Relaxed structures: Al4C3

Biaxial strain was applied to Al4C3 in the (10-10) plane. Positive strain is tensile. The atoms and the rest of the lattice relaxed, so that the only stress is the imposed one.

Al4C3 (R-3m), -2% biaxial strain in the (10-10) plane, relaxed in r2SCAN (VASP):
{"group": "C2/m", "cell": {"a": 5.836, "b": 3.268, "c": 8.378, "beta": 103.63}, "sites": [["Al", "4i", 0.1272, 0, 0.3901], ["Al", "4i", 0.2039, 0.5, 0.1191], ["C", "2a", 0, 0, 0], ["C", "4i", 0.2153, 0, 0.6495]]}

Al4C3 (R-3m), -2% biaxial strain in the (10-10) plane, relaxed in PBEsol (VASP):
{"group": "C2/m", "cell": {"a": 5.848, "b": 3.272, "c": 8.398, "beta": 103.61}, "sites": [["Al", "4i", 0.1269, 0, 0.3894], ["Al", "4i", 0.2041, 0.5, 0.1191], ["C", "2a", 0, 0, 0], ["C", "4i", 0.215, 0, 0.6492]]}

Al4C3 (R-3m), -1% biaxial strain in the (10-10) plane, relaxed in r2SCAN (VASP):
{"group": "C2/m", "cell": {"a": 5.805, "b": 3.301, "c": 8.453, "beta": 103.34}, "sites": [["Al", "4i", 0.1286, 0, 0.3904], ["Al", "4i", 0.2052, 0.5, 0.1193], ["C", "2a", 0, 0, 0], ["C", "4i", 0.2161, 0, 0.6498]]}

Al4C3 (R-3m), -1% biaxial strain in the (10-10) plane, relaxed in PBEsol (VASP):
{"group": "C2/m", "cell": {"a": 5.814, "b": 3.305, "c": 8.473, "beta": 103.31}, "sites": [["Al", "4i", 0.1284, 0, 0.3897], ["Al", "4i", 0.2053, 0.5, 0.1193], ["C", "2a", 0, 0, 0], ["C", "4i", 0.2158, 0, 0.6496]]}

Al4C3 (R-3m), +1% biaxial strain in the (10-10) plane, relaxed in r2SCAN (VASP):
{"group": "C2/m", "cell": {"a": 5.747, "b": 3.368, "c": 8.604, "beta": 102.76}, "sites": [["Al", "4i", 0.1316, 0, 0.3906], ["Al", "4i", 0.2078, 0.5, 0.1196], ["C", "2a", 0, 0, 0], ["C", "4i", 0.2174, 0, 0.6505]]}

Al4C3 (R-3m), +1% biaxial strain in the (10-10) plane, relaxed in PBEsol (VASP):
{"group": "C2/m", "cell": {"a": 5.753, "b": 3.372, "c": 8.625, "beta": 102.75}, "sites": [["Al", "4i", 0.1315, 0, 0.3899], ["Al", "4i", 0.2077, 0.5, 0.1197], ["C", "2a", 0, 0, 0], ["C", "4i", 0.2174, 0, 0.6503]]}

Al4C3 (R-3m), +2% biaxial strain in the (10-10) plane, relaxed in r2SCAN (VASP):
{"group": "C2/m", "cell": {"a": 5.72, "b": 3.401, "c": 8.679, "beta": 102.47}, "sites": [["Al", "4i", 0.1331, 0, 0.3906], ["Al", "4i", 0.2092, 0.5, 0.1198], ["C", "2a", 0, 0, 0], ["C", "4i", 0.2179, 0, 0.6509]]}

Al4C3 (R-3m), +2% biaxial strain in the (10-10) plane, relaxed in PBEsol (VASP):
{"group": "C2/m", "cell": {"a": 5.724, "b": 3.405, "c": 8.7, "beta": 102.47}, "sites": [["Al", "4i", 0.133, 0, 0.3899], ["Al", "4i", 0.2089, 0.5, 0.1199], ["C", "2a", 0, 0, 0], ["C", "4i", 0.218, 0, 0.6507]]}

Al4C3 (R-3m), +2% biaxial strain in the (10-10) plane, other dimensions held, relaxed in r2SCAN (VASP):
{"group": "C2/m", "cell": {"a": 5.775, "b": 3.401, "c": 8.69, "beta": 102.8}, "sites": [["Al", "4i", 0.1319, 0, 0.3906], ["Al", "4i", 0.2086, 0.5, 0.1198], ["C", "2a", 0, 0, 0], ["C", "4i", 0.2178, 0, 0.6507]]}

Al4C3 (R-3m), +2% biaxial strain in the (10-10) plane, other dimensions held, relaxed in PBEsol (VASP):
{"group": "C2/m", "cell": {"a": 5.783, "b": 3.405, "c": 8.711, "beta": 102.78}, "sites": [["Al", "4i", 0.1317, 0, 0.39], ["Al", "4i", 0.2084, 0.5, 0.1199], ["C", "2a", 0, 0, 0], ["C", "4i", 0.2178, 0, 0.6504]]}
